Computed properties of TlCuO (P21/m)

This crystal was built from InCuO (P21/m; itself made from Cu2O by substitution) by replacing In by Tl.

Method
The geometry is from r2SCAN (VASP, 520 eV cutoff) under symmetry constraints. Single-point runs followed with LDA (VASP). Values from PBEsol (Quantum ESPRESSO) follow a separate relaxation.

Computing times, on virtual CPUs of a shared Intel Xeon server
Method | k-points | One run
r2SCAN (VASP) | 5×5×5 | not given
r2SCAN (GPAW) | 5×5×5 | 11 min on 8 CPUs
PBEsol (Quantum ESPRESSO) | 5×5×5 | not given
LDA (VASP) | 5×5×5 | not given
One run is the wall time to compute the 12-atom cell from scratch, at fixed geometry with those k-points, plus any analysis of its bands, orbitals and charges, which differs between methods.

A machine-learned potential finds that this structure, once disturbed, distorts and gains at least 42 meV per atom. The density of states is a broadened average over interpolated bands, and can be 20% or more from the value at the Fermi level itself.

Structure
data_TlCuO
_symmetry_space_group_name_H-M 'P21/m'
_symmetry_Int_Tables_number 11
_cell_length_a 6.128
_cell_length_b 6.412
_cell_length_c 6.24
_cell_angle_alpha 90
_cell_angle_beta 110.32
_cell_angle_gamma 90
loop_
_atom_site_label
_atom_site_fract_x
_atom_site_fract_y
_atom_site_fract_z
O1 0.5645 0.25 0.3962
O2 0.08 0.25 0.8586
Cu1 0.5 0 0.5
Cu2 0.312 0.25 0.1265
Tl1 0.2583 0.75 0.0589
Tl2 0 0 0.5

Properties
Formation energy (eV/atom): r2SCAN gives −0.525, PBEsol gives −0.420
Volume per atom (Å³): r2SCAN gives 19.16, PBEsol gives 18.31
Density of states within 0.4 eV of E_F (states/eV per atom): r2SCAN gives 0.13, PBEsol gives 0.17, LDA gives 0.19

It has no band gap in r2SCAN, and the states at the Fermi level are mainly Cu d and O p. In GPAW, r2SCAN gives a formation energy of −0.482 eV/atom. The machine-learned potential MACE-MPA-0 has no result, as it relaxes the crystal to another structure.